Relaxed structures: NbO2

In NbO2, every O atom was replaced by S or Se. Each began in the structure of NbO2, and the atoms and the lattice relaxed within its symmetry.

NbS2 (I41/amd), relaxed in PBEsol (VASP):
{"group": "I4_1/amd", "origin": 2, "cell": {"a": 4.815, "c": 9.55}, "sites": [["Nb", "4a", 0, 0.25, 0.875], ["S", "8e", 0, 0.25, 0.1365]]}

NbSe2 (I41/amd), relaxed in PBEsol (VASP):
{"group": "I4_1/amd", "origin": 2, "cell": {"a": 5.065, "c": 9.811}, "sites": [["Nb", "4a", 0, 0.25, 0.875], ["Se", "8e", 0, 0.25, 0.1425]]}
